Relaxed structures: Ba2FeNbO6

In Ba2FeNbO6, every Ba atom was replaced by Sr or Pb. Each began in the structure of Ba2FeNbO6, and the atoms and the lattice relaxed within its symmetry.

Sr2FeNbO6 (P4/mmm), spin-polarized, unstable to distortion according to a learned potential, relaxed in r2SCAN (VASP):
{"group": "P4/mmm", "cell": {"a": 3.965, "c": 8.056}, "sites": [["Fe", "1a", 0, 0, 0], ["Nb", "1b", 0, 0, 0.5], ["O", "2e", 0, 0.5, 0.5], ["O", "2f", 0, 0.5, 0], ["O", "2g", 0, 0, 0.2579], ["Sr", "2h", 0.5, 0.5, 0.2206]]}

Sr2FeNbO6 (P4/mmm), spin-polarized, unstable to distortion according to a learned potential, relaxed in PBEsol (Quantum ESPRESSO):
{"group": "P4/mmm", "cell": {"a": 3.923, "c": 7.937}, "sites": [["Fe", "1a", 0, 0, 0], ["Nb", "1b", 0, 0, 0.5], ["O", "2e", 0, 0.5, 0.5], ["O", "2f", 0, 0.5, 0], ["O", "2g", 0, 0, 0.2538], ["Sr", "2h", 0.5, 0.5, 0.2205]]}

Sr2FeNbO6 (P4/mmm), spin-polarized, unstable to distortion according to a learned potential, relaxed in r2SCAN+rVV10 (VASP):
{"group": "P4/mmm", "cell": {"a": 3.956, "c": 8.028}, "sites": [["Fe", "1a", 0, 0, 0], ["Nb", "1b", 0, 0, 0.5], ["O", "2e", 0, 0.5, 0.5], ["O", "2f", 0, 0.5, 0], ["O", "2g", 0, 0, 0.2574], ["Sr", "2h", 0.5, 0.5, 0.221]]}

Pb2FeNbO6 (P4/mmm), spin-polarized, unstable to distortion according to a learned potential, relaxed in r2SCAN (VASP):
{"group": "P4/mmm", "cell": {"a": 3.987, "c": 8.081}, "sites": [["Fe", "1a", 0, 0, 0], ["Nb", "1b", 0, 0, 0.5], ["O", "2e", 0, 0.5, 0.5], ["O", "2f", 0, 0.5, 0], ["O", "2g", 0, 0, 0.2558], ["Pb", "2h", 0.5, 0.5, 0.2179]]}

Pb2FeNbO6 (P4/mmm), spin-polarized, unstable to distortion according to a learned potential, relaxed in PBEsol (Quantum ESPRESSO):
{"group": "P4/mmm", "cell": {"a": 3.949, "c": 8.001}, "sites": [["Fe", "1a", 0, 0, 0], ["Nb", "1b", 0, 0, 0.5], ["O", "2e", 0, 0.5, 0.5], ["O", "2f", 0, 0.5, 0], ["O", "2g", 0, 0, 0.2531], ["Pb", "2h", 0.5, 0.5, 0.2192]]}

Pb2FeNbO6 (P4/mmm), spin-polarized, unstable to distortion according to a learned potential, relaxed in r2SCAN+rVV10 (VASP):
{"group": "P4/mmm", "cell": {"a": 3.977, "c": 8.052}, "sites": [["Fe", "1a", 0, 0, 0], ["Nb", "1b", 0, 0, 0.5], ["O", "2e", 0, 0.5, 0.5], ["O", "2f", 0, 0.5, 0], ["O", "2g", 0, 0, 0.2553], ["Pb", "2h", 0.5, 0.5, 0.2184]]}

Sr2FeNbO6 (P4/mmm), held on the lattice of Ba2FeNbO6, spin-polarized, relaxed in r2SCAN (VASP):
{"group": "P4/mmm", "cell": {"a": 4.032, "c": 8.267}, "sites": [["Fe", "1a", 0, 0, 0], ["Nb", "1b", 0, 0, 0.5], ["O", "2e", 0, 0.5, 0.5], ["O", "2f", 0, 0.5, 0], ["O", "2g", 0, 0, 0.2613], ["Sr", "2h", 0.5, 0.5, 0.2195]]}

Sr2FeNbO6 (P4/mmm), held on the lattice of Ba2FeNbO6, spin-polarized, relaxed in PBEsol (Quantum ESPRESSO):
{"group": "P4/mmm", "cell": {"a": 3.994, "c": 8.231}, "sites": [["Fe", "1a", 0, 0, 0], ["Nb", "1b", 0, 0, 0.5], ["O", "2e", 0, 0.5, 0.5], ["O", "2f", 0, 0.5, 0], ["O", "2g", 0, 0, 0.26], ["Sr", "2h", 0.5, 0.5, 0.2188]]}

Sr2FeNbO6 (P4/mmm), held on the lattice of Ba2FeNbO6, spin-polarized, relaxed in r2SCAN+rVV10 (VASP):
{"group": "P4/mmm", "cell": {"a": 4.023, "c": 8.225}, "sites": [["Fe", "1a", 0, 0, 0], ["Nb", "1b", 0, 0, 0.5], ["O", "2e", 0, 0.5, 0.5], ["O", "2f", 0, 0.5, 0], ["O", "2g", 0, 0, 0.2605], ["Sr", "2h", 0.5, 0.5, 0.2199]]}
